Relaxed structures: ScH2

Biaxial strain was applied to ScH2 in the (001) plane. Positive strain is tensile. The atoms and the rest of the lattice relaxed, so that the only stress is the imposed one.

ScH2 (Fm-3m), +1% biaxial strain in the (001) plane, relaxed in r2SCAN (VASP):
{"group": "I4/mmm", "cell": {"a": 3.407, "c": 4.739}, "sites": [["H", "4d", 0, 0.5, 0.25], ["Sc", "2a", 0, 0, 0]]}

ScH2 (Fm-3m), +1% biaxial strain in the (001) plane, relaxed in PBEsol (VASP):
{"group": "I4/mmm", "cell": {"a": 3.377, "c": 4.692}, "sites": [["H", "4d", 0, 0.5, 0.25], ["Sc", "2a", 0, 0, 0]]}

ScH2 (Fm-3m), +2% biaxial strain in the (001) plane, relaxed in r2SCAN (VASP):
{"group": "I4/mmm", "cell": {"a": 3.441, "c": 4.708}, "sites": [["H", "4d", 0, 0.5, 0.25], ["Sc", "2a", 0, 0, 0]]}

ScH2 (Fm-3m), +2% biaxial strain in the (001) plane, relaxed in PBEsol (VASP):
{"group": "I4/mmm", "cell": {"a": 3.41, "c": 4.656}, "sites": [["H", "4d", 0, 0.5, 0.25], ["Sc", "2a", 0, 0, 0]]}

ScH2 (Fm-3m), +3% biaxial strain in the (001) plane, relaxed in r2SCAN (VASP):
{"group": "I4/mmm", "cell": {"a": 3.475, "c": 4.675}, "sites": [["H", "4d", 0, 0.5, 0.25], ["Sc", "2a", 0, 0, 0]]}

ScH2 (Fm-3m), +3% biaxial strain in the (001) plane, relaxed in PBEsol (VASP):
{"group": "I4/mmm", "cell": {"a": 3.443, "c": 4.618}, "sites": [["H", "4d", 0, 0.5, 0.25], ["Sc", "2a", 0, 0, 0]]}

ScH2 (Fm-3m), +3% biaxial strain in the (001) plane, relaxed in LDA (GPAW):
{"group": "I4/mmm", "cell": {"a": 3.404, "c": 4.559}, "sites": [["H", "4d", 0, 0.5, 0.25], ["Sc", "2a", 0, 0, 0]]}

ScH2 (Fm-3m), +3% biaxial strain in the (001) plane, other dimensions held, relaxed in r2SCAN (VASP):
{"group": "I4/mmm", "cell": {"a": 3.475, "c": 4.771}, "sites": [["H", "4d", 0, 0.5, 0.25], ["Sc", "2a", 0, 0, 0]]}

ScH2 (Fm-3m), +3% biaxial strain in the (001) plane, other dimensions held, relaxed in PBEsol (VASP):
{"group": "I4/mmm", "cell": {"a": 3.443, "c": 4.728}, "sites": [["H", "4d", 0, 0.5, 0.25], ["Sc", "2a", 0, 0, 0]]}
